Monoclinic Ti2VCN2 from first principles

This crystal was modelled from Ti2VCN2 (Immm; itself made from TiN by substitution) by rearranging the C and N atoms into a pattern of space group C2.

How was it computed?
The geometry is from PBEsol (VASP, 520 eV cutoff) under symmetry constraints. Values from the machine-learned potential PET-MAD-S 1.6 follow a separate relaxation.

Computing times, on virtual CPUs of a shared server
Method | k-points | One run
PBEsol (VASP) | 7×6×7 | 2.7 min on 4 CPUs
r2SCAN (VASP) | 7×6×7 | 2.8 min on 6 CPUs
PET-MAD-S 1.6 | n/a | under 1 s on 1 CPU
One run is the wall time to compute the 12-atom cell from scratch, at fixed geometry with those k-points, plus any analysis of its bands, orbitals and charges, which differs between methods.

The density of states is a broadened average over interpolated bands, and can be 20% or more from the value at the Fermi level itself. The formation energy's elemental references include diamond-cubic C.

Where are the atoms?
data_Ti2VCN2
_symmetry_space_group_name_H-M 'C2'
_symmetry_Int_Tables_number 5
_cell_length_a 5.145
_cell_length_b 8.877
_cell_length_c 5.129
_cell_angle_alpha 90
_cell_angle_beta 109.51
_cell_angle_gamma 90
loop_
_atom_site_label
_atom_site_fract_x
_atom_site_fract_y
_atom_site_fract_z
C1 0 0.2497 0
N1 0 0.7497 0.5
N2 0 0.913 0
C2 0 0.4159 0.5
N3 0 0.5854 0
N4 0 0.0844 0.5
Ti1 0.2558 0.0823 0.2522
Ti2 0.2538 0.4148 0.2525
V1 0.224 0.2539 0.7544

What does the calculation predict?
Method | Formation energy (eV/atom) | Volume per atom (Å³) | Bulk modulus (GPa) | Density of states within 0.4 eV of E_F (states/eV per atom)
PBEsol | −1.433 | 9.20 | n/a | 0.37
PET-MAD-S 1.6 | −1.479 | 9.44 | 263 | n/a

It has no band gap in PBEsol, and the states at the Fermi level are mainly V d and Ti d.

What is known of its stability?
At 0 K, PET-MAD-S 1.6 finds no imaginary vibration at the zone centre.